Pb2Ge7Si (Cm)

Pb2Ge7Si was derived from Sn2Ge7Si (Cm; itself made from Ge by substitution) by replacing Sn by Pb.

Method
We optimised the atoms and lattice with plane-wave r2SCAN, keeping the symmetry. For comparison we relaxed it with PBEsol and the machine-learned potential MACE-MPA-0.

Computing times, on virtual CPUs of a shared AMD EPYC server
Method | k-points | One run
r2SCAN | 7×6×7 | 2.5 min on 2 CPUs
PBEsol | 7×6×7 | 2.6 min on 1 CPU
HSE06 | 7×6×7 | 1.8 min on 12 CPUs
MACE-MPA-0 | n/a | under 1 s on 1 CPU
One run is the wall time to compute the 10-atom cell from scratch, at fixed geometry with those k-points, plus any analysis of its bands, orbitals and charges, which differs between methods.

The density of states is a broadened average over interpolated bands, and can be 20% or more from the value at the Fermi level itself.

Structure
The crystal is monoclinic, Cm (No. 8), with a = 21.773 Å, b = 4.155 Å, c = 5.913 Å, β = 105.7°. Its sites are Si 2a (0.1916, 0, 0.194); Ge 2a (0.0094, 0, 0.010), 2a (0.5091, 0, 0.774), 2a (0.9096, 0, 0.127), 2a (0.2883, 0, 0.506), 2a (0.6907, 0, 0.968), 2a (0.6011, 0, 0.604), 2a (0.1022, 0, 0.367); Pb 2a (0.4026, 0, 0.404), 2a (0.7954, 0, 0.797).

Stability
At 0 K, r2SCAN finds no imaginary vibration at the zone centre. In r2SCAN it is unstable against its elements.

Properties
Property | Method and value
Formation energy (eV/atom) | r2SCAN gives 0.141, PBEsol gives 0.156, MACE-MPA-0 gives 0.144
Volume per atom (Å³) | r2SCAN gives 25.75, PBEsol gives 25.65, MACE-MPA-0 gives 26.11
Bulk modulus (GPa) | MACE-MPA-0 gives 51
Density of states within 0.4 eV of E_F (states/eV per atom) | r2SCAN gives 0.08, PBEsol gives 0.13

It has no band gap in r2SCAN, and the states at the Fermi level are mainly Ge p and Ge s. It has none in HSE06 either.